Relaxed structures: HfTi3N4

Films of HfTi3N4 with (110) faces were cut to different thicknesses. Each has the bulk's composition, and bare surfaces. Indices refer to the conventional cell of the ordered crystal (P4/mmm). On the cubic axes of the simpler crystal in which Ti and Hf aren't told apart, (110) is of the type {100}. The in-plane lattice was held at the bulk's, and all atoms relaxed.

The (110) surface of HfTi3N4 (P4/mmm), 4.3 Å film, relaxed in PBE (Quantum ESPRESSO):
16
Lattice="8.6598 0 0 0 4.3505 0 0 0 15.1745" pbc="T T F"
N 4.33 0 6.433
Hf 0 2.175 6.486
N 2.203 2.175 6.463
N 6.457 2.175 6.463
N 0 0 6.57
Ti 2.313 0 6.629
Ti 6.347 0 6.629
Ti 4.33 2.175 6.621
Ti 2.313 2.175 8.546
Ti 6.347 2.175 8.546
Ti 4.33 0 8.553
N 0 2.175 8.604
Hf 0 0 8.689
N 2.203 0 8.711
N 6.457 0 8.711
N 4.33 2.175 8.741

The (110) surface of HfTi3N4 (P4/mmm), 6.5 Å film, relaxed in PBE (Quantum ESPRESSO):
24
Lattice="8.6598 0 0 0 4.3505 0 0 0 17.349" pbc="T T F"
N 0 0 6.388
N 2.22 2.175 6.443
N 6.44 2.175 6.443
N 4.33 0 6.482
Hf 0 2.175 6.526
Ti 2.297 0 6.676
Ti 6.363 0 6.676
Ti 4.33 2.175 6.697
Hf 0 0 8.674
N 2.222 0 8.674
Ti 4.33 0 8.674
N 6.437 0 8.674
N 0 2.175 8.674
Ti 2.182 2.175 8.674
N 4.33 2.175 8.674
Ti 6.478 2.175 8.674
Ti 2.297 0 10.673
Ti 6.363 0 10.673
Ti 4.33 2.175 10.652
Hf 0 2.175 10.823
N 4.33 0 10.867
N 2.22 2.175 10.906
N 6.44 2.175 10.906
N 0 0 10.961

The (110) surface of HfTi3N4 (P4/mmm), 8.7 Å film, relaxed in PBE (Quantum ESPRESSO):
32
Lattice="8.6598 0 0 0 4.3505 0 0 0 19.5235" pbc="T T F"
N 0 0 6.395
N 4.33 0 6.525
Hf 0 2.175 6.496
N 2.223 2.175 6.502
N 6.437 2.175 6.502
Ti 2.297 0 6.686
Ti 6.362 0 6.686
Ti 4.33 2.175 6.713
N 0 2.175 8.581
Hf 0 0 8.687
N 2.218 0 8.66
Ti 4.33 0 8.742
N 6.442 0 8.66
N 4.33 2.175 8.672
Ti 2.211 2.175 8.75
Ti 6.449 2.175 8.75
Ti 2.211 0 10.773
Ti 6.449 0 10.773
Hf 0 2.175 10.836
Ti 4.33 2.175 10.782
N 0 0 10.943
N 4.33 0 10.851
N 2.218 2.175 10.863
N 6.442 2.175 10.863
Ti 4.33 0 12.811
Ti 2.297 2.175 12.838
Ti 6.362 2.175 12.838
Hf 0 0 13.027
N 2.223 0 13.022
N 6.437 0 13.022
N 4.33 2.175 12.999
N 0 2.175 13.128

The (110) surface of HfTi3N4 (P4/mmm), 10.9 Å film, relaxed in PBE (Quantum ESPRESSO):
40
Lattice="8.6598 0 0 0 4.3505 0 0 0 21.6979" pbc="T T F"
N 0 0 6.394
N 4.33 0 6.502
Hf 0 2.175 6.488
N 2.217 2.175 6.465
N 6.443 2.175 6.465
Ti 2.31 0 6.672
Ti 6.35 0 6.672
Ti 4.33 2.175 6.701
N 0 2.175 8.603
Hf 0 0 8.666
N 2.211 0 8.703
Ti 4.33 0 8.691
N 6.449 0 8.703
Ti 2.254 2.175 8.677
N 4.33 2.175 8.725
Ti 6.405 2.175 8.677
N 0 0 10.849
Ti 2.293 0 10.849
N 4.33 0 10.849
Ti 6.366 0 10.849
Hf 0 2.175 10.849
N 2.201 2.175 10.849
Ti 4.33 2.175 10.849
N 6.459 2.175 10.849
Hf 0 0 13.032
N 2.211 0 12.995
Ti 4.33 0 13.007
N 6.449 0 12.995
Ti 2.254 2.175 13.021
N 4.33 2.175 12.973
Ti 6.405 2.175 13.021
N 0 2.175 13.094
Ti 2.31 0 15.026
Ti 6.35 0 15.026
Ti 4.33 2.175 14.997
N 4.33 0 15.196
Hf 0 2.175 15.21
N 2.217 2.175 15.232
N 6.443 2.175 15.232
N 0 0 15.304
